Relaxed structures: La2BiO2

One point defect at a time was put into La2BiO2: La vacancy; Bi vacancy. The perfect cell has 25 atoms. Its lattice was held, and the atoms relaxed.

A neutral La vacancy in La2BiO2 (I4/mmm), 25-atom cell, relaxed in r2SCAN (VASP):
24
Lattice="-8.1473 4.0736 0 -4.0736 -8.1473 0 -2.0368 6.1104 7.1128" pbc="T T T"
Bi -8.432 -3.493 0.045
Bi -0.298 -0.105 0.013
La -6.093 -2.109 2.288
La -6.186 2.06 2.257
La -10.354 -1.974 2.513
La -10.102 2.031 2.526
O -4.272 2.015 3.347
O -6.164 -0.047 3.368
O -6.19 4.058 3.43
O -8.182 -2.009 3.474
O -4.075 -2.037 3.508
O -6.038 -3.92 3.555
O -8.044 1.977 3.663
O -10.11 3.918 3.724
O -10.16 0.034 3.783
O -7.984 6.164 3.999
La -4.015 3.973 4.44
La -4.044 0.089 4.502
La -8.057 -0.09 4.743
La -12.33 0.08 4.806
La -8.162 4.088 4.789
Bi -5.662 2.299 7.087
Bi -5.583 5.571 7.106
Bi -10.623 5.905 7.09

A neutral La vacancy in La2BiO2 (I4/mmm), 25-atom cell, relaxed in PBEsol (VASP):
24
Lattice="-8.0604 4.0302 0 -4.0302 -8.0604 0 -2.0151 6.0453 7.0287" pbc="T T T"
Bi -8.435 -3.491 0.045
Bi -0.153 -0.068 0.002
La -6.034 -2.085 2.238
La -6.114 2.033 2.225
La -10.249 -1.955 2.477
La -9.987 2.02 2.475
O -6.102 -0.05 3.329
O -4.213 1.996 3.314
O -8.094 -1.99 3.43
O -4.03 -2.015 3.443
O -6.119 4.01 3.411
O -5.975 -3.885 3.5
O -7.961 1.956 3.63
O -10.05 0.038 3.728
O -10.002 3.877 3.69
O -7.914 6.087 3.941
La -3.97 3.934 4.412
La -4.013 0.08 4.463
La -7.971 -0.091 4.701
La -12.19 0.079 4.748
La -8.068 4.037 4.761
Bi -5.626 2.269 7.007
Bi -5.571 5.521 7.016
Bi -10.497 5.869 7.007

A neutral Bi vacancy in La2BiO2 (I4/mmm), 25-atom cell, relaxed in r2SCAN (VASP):
{"group": "I4/m", "cell": {"a": 9.109, "c": 14.226}, "sites": [["Bi", "8h", 0.1125, 0.3115, 0.5], ["La", "4e", 0, 0, 0.3365], ["La", "16i", 0.1043, 0.3049, 0.1639], ["O", "4d", 0, 0.5, 0.25], ["O", "16i", 0.0976, 0.8013, 0.2466]]}

A neutral Bi vacancy in La2BiO2 (I4/mmm), 25-atom cell, relaxed in PBEsol (VASP):
{"group": "I4/m", "cell": {"a": 9.012, "c": 14.057}, "sites": [["Bi", "8h", 0.1077, 0.31, 0.5], ["La", "4e", 0, 0, 0.3367], ["La", "16i", 0.1045, 0.305, 0.1631], ["O", "4d", 0, 0.5, 0.25], ["O", "16i", 0.0977, 0.801, 0.2462]]}
